Tetragonal La2AgAl7 from first principles

The starting structure is a calculated one from the Open Quantum Materials Database.

Method
Our DFT code relaxed the cell in r2SCAN, with our DFT code's soft PAW datasets, plane waves to 500 eV, Gaussian smearing of 0.1 eV. A copy was also relaxed with PBEsol (our DFT code).

Computing times, on virtual CPUs of a shared AMD EPYC server
Method | k-points | One run
r2SCAN (our DFT code) | 7×7×3 | 40 s on 1 CPU
PBEsol (our DFT code) | 7×7×3 | 22 s on 1 CPU
r2SCAN+SOC (VASP) | 7×7×3 | not given
OFR2 (VASP) | 7×7×3 | not given
HSE06 (our DFT code) | 7×7×3 | 60 s on 4 CPUs
One run is the wall time to compute the 10-atom cell from scratch, at fixed geometry with those k-points, plus any analysis of its bands, orbitals and charges, which differs between methods.

The resistivity is only the part that phonons cause in a perfect, ordered crystal, by the Boltzmann equation with harmonic phonons and no thermal expansion. In tests, half of 74 compounds measured 1.1 to 2 times r2SCAN's value, or 1.2 to 2.1 times PBEsol's, in part from their defects. A quarter measured more, carbides often several times as much, and a few about a third less than was computed. The mean over directions is the inverse of the mean conductivity, and is near a polycrystal's value.

Properties
Property | r2SCAN | PBEsol
Formation energy (eV/atom) | −0.426 | −0.388
Volume per atom (Å³) | 21.12 | 20.61
Resistivity from phonons at 300 K (mean over directions), in μΩ cm | 50.9 | 42.1
Bulk modulus (GPa) | n/a | 78

It has no band gap in r2SCAN. It has none in HSE06 either. RPA@r2SCAN in the program VASP has no result, as it didn't converge within the allowed steps.

Stability
At 0 K, r2SCAN finds no imaginary vibration in a supercell of 180 atoms.

Structure
The crystal is tetragonal (P-4m2). Its primitive cell in JSON:
{"lattice_angstrom": [[4.3565, 0.0, 0.0], [0.0, 4.3565, 0.0], [0.0, 0.0, 11.1282]], "species": ["Al", "Al", "Al", "Al", "Al", "Al", "Al", "Ag", "La", "La"], "fractional": [[0.5, 0.5, 0.0], [0.5, 0.5, 0.5], [0.0, 0.0, 0.5], [0.0, 0.5, 0.6372], [0.5, 0.0, 0.3628], [0.0, 0.5, 0.867], [0.5, 0.0, 0.133], [0.0, 0.0, 0.0], [0.0, 0.5, 0.2533], [0.5, 0.0, 0.7467]]}